Relaxed structures: SnO2

Films of SnO2 with (001) faces were cut to different thicknesses. Each has the bulk's composition, and bare surfaces. The in-plane lattice was held at the bulk's, and all atoms relaxed.

The (001) surface of SnO2 (Pa-3), 5.2 Å film, relaxed in PBE (VASP):
12
Lattice="5.1749 0 0 0 5.1749 0 0 0 17.2472" pbc="T T F"
O 1.76 0.931 6.496
O 0.827 3.518 6.496
Sn 2.35 2.585 7.432
Sn 0.238 5.172 7.432
O 4.244 1.659 8.008
O 3.518 4.246 8.008
O 1.657 1.659 9.239
O 0.931 4.246 9.239
Sn 4.937 2.585 9.815
Sn 2.825 5.172 9.815
O 4.348 0.931 10.752
O 3.414 3.518 10.752

The (001) surface of SnO2 (Pa-3), 7.8 Å film, relaxed in PBE (VASP):
18
Lattice="5.1749 0 0 0 5.1749 0 0 0 19.832" pbc="T T F"
O 1.765 1.085 6.447
O 0.823 3.672 6.447
Sn 0.196 0.143 7.379
Sn 2.391 2.73 7.379
O 4.321 1.823 8.06
O 3.441 4.411 8.06
O 1.725 1.755 9.152
O 0.862 4.343 9.152
Sn 2.587 0 9.916
Sn 0 2.587 9.916
O 4.312 0.832 10.68
O 3.45 3.42 10.68
O 1.733 0.764 11.772
O 0.854 3.352 11.772
Sn 2.784 2.445 12.453
Sn 4.978 5.032 12.453
O 4.352 1.503 13.385
O 3.41 4.09 13.385

The (001) surface of SnO2 (Pa-3), 10.3 Å film, relaxed in PBE (VASP):
24
Lattice="5.1749 0 0 0 5.1749 0 0 0 22.4167" pbc="T T F"
O 1.768 1.029 6.431
O 0.82 3.617 6.431
Sn 0.226 0.087 7.393
Sn 2.361 2.674 7.393
O 4.285 1.734 8.078
O 3.478 4.322 8.078
O 1.676 1.647 9.121
O 0.912 4.235 9.121
Sn 5.117 2.535 9.897
Sn 2.646 5.122 9.897
O 4.398 0.73 10.704
O 3.365 3.317 10.704
O 1.81 0.73 11.712
O 0.777 3.317 11.712
Sn 2.529 2.535 12.519
Sn 0.058 5.122 12.519
O 4.263 1.647 13.296
O 3.499 4.235 13.296
O 1.697 1.734 14.338
O 0.89 4.322 14.338
Sn 2.814 0.087 15.024
Sn 4.949 2.674 15.024
O 4.355 1.029 15.985
O 3.407 3.617 15.985
